Crystal record: Mg2HfZr3In6 (I4mm)

This crystal was modelled from MgHf2In3 (P4/mmm) by replacing 75% of the Hf by Zr in an ordered pattern.

Our DFT code relaxed the cell in r2SCAN, with our DFT code's soft PAW datasets, plane waves to 500 eV, Gaussian smearing of 0.1 eV. That geometry also served for optB86b-vdW (VASP). A copy was also relaxed with PBEsol (our DFT code).

Computing times, on virtual CPUs of a shared AMD EPYC server
Method | k-points | One run
r2SCAN (our DFT code) | 7×7×7 | 2.8 min on 1 CPU
PBEsol (our DFT code) | 7×7×7 | 91 s on 1 CPU
optB86b-vdW (VASP) | 7×7×7 | not given
r2SCAN+D3(BJ)-ATM (our DFT code) | 7×7×7 | 73 s on 1 CPU
One run is the wall time to compute the 12-atom cell from scratch, at fixed geometry with those k-points, plus any analysis of its bands, orbitals and charges, which differs between methods.

The density of states is a broadened average over interpolated bands, and can be 20% or more from the value at the Fermi level itself.

data_Mg2HfZr3In6
_symmetry_space_group_name_H-M 'I4mm'
_symmetry_Int_Tables_number 107
_cell_length_a 4.455
_cell_length_b 4.455
_cell_length_c 26.608
_cell_angle_alpha 90
_cell_angle_beta 90
_cell_angle_gamma 90
loop_
_atom_site_label
_atom_site_fract_x
_atom_site_fract_y
_atom_site_fract_z
Mg1 0 0 0
Mg2 0 0 0.4999
In1 0 0.5 0.2504
In2 0 0.5 0.0841
In3 0 0.5 0.4154
Zr1 0 0 0.1685
Zr2 0 0 0.6682
Zr3 0 0 0.3318
Hf1 0 0 0.8318

Method | Formation energy (eV/atom) | Volume per atom (Å³) | Density of states within 0.4 eV of E_F (states/eV per atom)
r2SCAN | −0.284 | 22.00 | 0.49
PBEsol | −0.247 | 21.45 | 0.56
optB86b-vdW | n/a | n/a | 0.58

It has no band gap in r2SCAN, and the states at the Fermi level are mainly Zr d and In p. The machine-learned potential SevenNet-0 has no result, as it relaxes the crystal to another structure.

At 0 K, r2SCAN finds no imaginary vibration at the zone centre, though PBEsol finds it unstable against strain.